AuScHf2O6 (Pmm2)

This crystal was derived from AuInZr2O6 (Pmm2; itself made from PbTiO3 by substitution) by replacing In by Sc, then replacing Zr by Hf.

PBEsol: plane-wave DFT (VASP), gave the structure
rSCAN: meta-GGA DFT (VASP), at the PBEsol geometry

Computing times, on virtual CPUs of a shared server
Method | k-points | One run
PBEsol (VASP) | 6×3×6 | 3.1 min on 1 CPU
rSCAN (VASP) | 6×3×6 | 2.6 min on 4 CPUs
One run is the wall time to compute the 10-atom cell from scratch, at fixed geometry with those k-points, plus any analysis of its bands, orbitals and charges, which differs between methods.

A machine-learned potential finds that this structure, once disturbed, distorts and gains at least 128 meV per atom. In PBEsol, the valence edge lies off the points of symmetry and was only roughly located, which at times puts the hole mass 10% or more off.

Property | PBEsol | rSCAN
Band gap (eV) | 1.42 | 1.82
Formation energy (eV/atom) | −2.755 | n/a
Volume per atom (Å³) | 13.65 | n/a
Harmonic-mean electron mass (m_e) | 0.418 | n/a
Harmonic-mean hole mass (m_e) | 1.86 | n/a

In PBEsol the gap is indirect; the valence edge is mainly O p and Au d. The machine-learned potential SevenNet-0 has no result, as it relaxes the crystal to another structure.

The crystal is orthorhombic (Pmm2). Its primitive cell in extended XYZ format, in Å:
10
Lattice="3.9842 0 0 0 8.5031 0 0 0 4.0302" pbc="T T T"
O 1.992 0 2.254
O 0 2.718 1.991
O 1.992 2.309 4.029
O 1.992 4.252 2.385
O 0 5.785 1.991
O 1.992 6.194 4.029
Hf 1.992 2.191 1.958
Hf 1.992 6.312 1.958
Sc 0 4.252 3.292
Au 0 0 2.79

Hf has 6 O at 1.96 to 2.21 Å; Sc has 4 O at 2.01 to 2.19 Å.